Computed properties of PbTiN2 (P-6m2)

PbTiN2 was derived from SrTiN2 (P-6m2; itself made from YN by substitution) by replacing Sr by Pb.

How was it computed?
We optimised the atoms and lattice with plane-wave PBE, keeping the symmetry. We then ran the hybrid HSE06 on the result. For comparison we relaxed it with the machine-learned potential SevenNet-l3i5 and r2SCAN.

Computing times, on virtual CPUs of a shared Intel Xeon (Granite Rapids) server
Method | k-points | One run
PBE | 12×12×9 | 84 s on 1 CPU
r2SCAN | 12×12×9 | 2.3 min on 1 CPU
HSE06 | 7×7×5 | 2 min on 2 CPUs
SevenNet-l3i5 | n/a | 1.1 s on 1 CPU
One run is the wall time to compute the 4-atom cell from scratch, at fixed geometry with those k-points, plus any analysis of its bands, orbitals and charges, which differs between methods.

A machine-learned potential finds that this structure, once disturbed, distorts and gains at least 573 meV per atom. The density of states is a broadened average over interpolated bands, and can be 20% or more from the value at the Fermi level itself. The Fermi velocity is from interpolated bands, which at times puts it 10 to 20% too low. Bulk PbTiN2 was computed with parallel spins. At its relaxed geometry under PBE, the lower of two antiparallel starts ends about 35 meV per magnetic atom higher, and no other order was tried.

Where are the atoms?
Hexagonal, P-6m2 (No. 187), with a = 3.864 Å, c = 4.796 Å
N 1e (2/3, 1/3, 0), 1b (0, 0, 1/2)
Ti 1a (0, 0, 0)
Pb 1f (2/3, 1/3, 1/2)

What is known of its stability?
At 0 K, SevenNet-l3i5 finds it unstable against strain. In PBE it is unstable against its elements.

What does the calculation predict?
Property | PBE | HSE06 | SevenNet-l3i5 | r2SCAN
Formation energy (eV/atom) | 0.212 | n/a | −0.022 | 0.052
Spin moment per atom (μB) | 0.25 | 0.37 | n/a | 0.30
Volume per atom (Å³) | 15.50 | n/a | 14.67 | 15.15
Density of states at E_F (states/eV per atom) | 0.73 | n/a | n/a | 0.68
Mean Fermi velocity (10⁵ m/s) | 2.9 | n/a | n/a | 3.0

It has no band gap in PBE, and the states at the Fermi level are mainly Ti d.